Relaxed structures: WC

In WC, every W atom was replaced by Cr, Nb or Mo. Each began in the structure of WC, and the atoms and the lattice relaxed within its symmetry.

WC (P-6m2), relaxed in LAK (VASP):
{"group": "P-6m2", "cell": {"a": 2.933, "c": 2.858}, "sites": [["C", "1f", "2/3", "1/3", 0.5], ["W", "1a", 0, 0, 0]]}

CrC (P-6m2), relaxed in PBEsol (VASP):
{"group": "P-6m2", "cell": {"a": 2.672, "c": 2.602}, "sites": [["C", "1f", "2/3", "1/3", 0.5], ["Cr", "1a", 0, 0, 0]]}

CrC (P-6m2), relaxed in LDA (ABINIT):
{"group": "P-6m2", "cell": {"a": 2.656, "c": 2.586}, "sites": [["C", "1f", "2/3", "1/3", 0.5], ["Cr", "1a", 0, 0, 0]]}

NbC (P-6m2), relaxed in PBEsol (VASP):
{"group": "P-6m2", "cell": {"a": 3.028, "c": 2.855}, "sites": [["C", "1f", "2/3", "1/3", 0.5], ["Nb", "1a", 0, 0, 0]]}

NbC (P-6m2), relaxed in LDA (ABINIT):
{"group": "P-6m2", "cell": {"a": 3.013, "c": 2.844}, "sites": [["C", "1f", "2/3", "1/3", 0.5], ["Nb", "1a", 0, 0, 0]]}

MoC (P-6m2), relaxed in LAK (VASP):
{"group": "P-6m2", "cell": {"a": 2.935, "c": 2.84}, "sites": [["C", "1f", "2/3", "1/3", 0.5], ["Mo", "1a", 0, 0, 0]]}

CrC (P-6m2), held on the lattice of WC, spin-polarized, relaxed in PBEsol (VASP):
{"group": "P-6m2", "cell": {"a": 2.901, "c": 2.831}, "sites": [["C", "1f", "2/3", "1/3", 0.5], ["Cr", "1a", 0, 0, 0]]}

CrC (P-6m2), held on the lattice of WC, spin-polarized, relaxed in LDA (ABINIT):
{"group": "P-6m2", "cell": {"a": 2.882, "c": 2.811}, "sites": [["C", "1f", "2/3", "1/3", 0.5], ["Cr", "1a", 0, 0, 0]]}
